Relaxed structures: VH2

One point defect at a time was put into VH2: H vacancy; O interstitial. The perfect cell has 24 atoms. Its lattice was held, and the atoms relaxed.

VH2 (Fm-3m), relaxed in r2SCAN (our DFT code):
{"group": "Fm-3m", "cell": {"a": 4.188}, "sites": [["H", "8c", 0.25, 0.25, 0.25], ["V", "4a", 0, 0, 0]]}

VH2 (Fm-3m), relaxed in LDA (our DFT code):
{"group": "Fm-3m", "cell": {"a": 4.133}, "sites": [["H", "8c", 0.25, 0.25, 0.25], ["V", "4a", 0, 0, 0]]}

A neutral H vacancy in VH2 (Fm-3m), 24-atom cell, relaxed in r2SCAN (our DFT code):
{"group": "F-43m", "cell": {"a": 8.375}, "sites": [["H", "4b", 0, 0, 0.5], ["H", "4c", 0.25, 0.25, 0.25], ["H", "4d", 0.25, 0.25, 0.75], ["H", "24f", 0, 0, 0.2467], ["H", "24g", 0.0007, 0.25, 0.25], ["V", "16e", 0.1235, 0.1235, 0.1235], ["V", "16e", 0.1252, 0.1252, 0.6252]]}

A neutral H vacancy in VH2 (Fm-3m), 24-atom cell, relaxed in PBEsol (Quantum ESPRESSO):
{"group": "F-43m", "cell": {"a": 8.326}, "sites": [["H", "4b", 0, 0, 0.5], ["H", "4c", 0.25, 0.25, 0.25], ["H", "4d", 0.25, 0.25, 0.75], ["H", "24f", 0, 0, 0.2473], ["H", "24g", 0.0007, 0.25, 0.25], ["V", "16e", 0.1235, 0.1235, 0.1235], ["V", "16e", 0.1252, 0.1252, 0.6252]]}

A neutral H vacancy in VH2 (Fm-3m), 24-atom cell, relaxed in LDA (our DFT code):
{"group": "F-43m", "cell": {"a": 8.267}, "sites": [["H", "4b", 0, 0, 0.5], ["H", "4c", 0.25, 0.25, 0.25], ["H", "4d", 0.25, 0.25, 0.75], ["H", "24f", 0, 0, 0.2474], ["H", "24g", 0.0007, 0.25, 0.25], ["V", "16e", 0.1234, 0.3766, 0.3766], ["V", "16e", 0.1252, 0.1252, 0.6252]]}

A neutral O interstitial in VH2 (Fm-3m), 24-atom cell, spin-polarized, relaxed in r2SCAN (our DFT code) (doubtful):
{"group": "R3m", "cell": {"a": 5.922, "c": 14.506}, "sites": [["H", "3a", 0, 0, 0.1215], ["H", "3a", 0, 0, 0.3688], ["H", "3a", 0, 0, 0.7707], ["H", "3a", 0, 0, 0.8779], ["H", "9b", 0.0053, 0.5027, 0.1214], ["H", "9b", 0.0059, 0.503, 0.6165], ["H", "9b", 0.0155, 0.5078, 0.8651], ["H", "9b", 0.1733, 0.3465, 0.7053], ["O", "3a", 0, 0, 0.6171], ["V", "3a", 0, 0, 0.4876], ["V", "3a", 0, 0, 0.9962], ["V", "9b", 0.0061, 0.5031, 0.493], ["V", "9b", 0.012, 0.506, 0.9938]]}

A neutral O interstitial in VH2 (Fm-3m), 24-atom cell, spin-polarized, relaxed in PBEsol (Quantum ESPRESSO):
{"group": "R3m", "cell": {"a": 5.887, "c": 14.421}, "sites": [["H", "3a", 0, 0, 0.1206], ["H", "3a", 0, 0, 0.3703], ["H", "3a", 0, 0, 0.7682], ["H", "3a", 0, 0, 0.8774], ["H", "9b", 0.006, 0.503, 0.6172], ["H", "9b", 0.0085, 0.5042, 0.1202], ["H", "9b", 0.0132, 0.5066, 0.8657], ["H", "9b", 0.173, 0.346, 0.704], ["O", "3a", 0, 0, 0.62], ["V", "3a", 0, 0, 0.4897], ["V", "3a", 0, 0, 0.9955], ["V", "9b", 0.0085, 0.5042, 0.4924], ["V", "9b", 0.0193, 0.5096, 0.9949]]}

A neutral O interstitial in VH2 (Fm-3m), 24-atom cell, spin-polarized, relaxed in LDA (our DFT code):
{"group": "R3m", "cell": {"a": 5.845, "c": 14.318}, "sites": [["H", "3a", 0, 0, 0.1207], ["H", "3a", 0, 0, 0.3702], ["H", "3a", 0, 0, 0.7681], ["H", "3a", 0, 0, 0.8774], ["H", "9b", 0.0059, 0.503, 0.6173], ["H", "9b", 0.0085, 0.5042, 0.1203], ["H", "9b", 0.0131, 0.5066, 0.8657], ["H", "9b", 0.1729, 0.3459, 0.704], ["O", "3a", 0, 0, 0.6199], ["V", "3a", 0, 0, 0.4899], ["V", "3a", 0, 0, 0.9955], ["V", "9b", 0.0084, 0.5042, 0.4924], ["V", "9b", 0.0183, 0.5092, 0.9948]]}
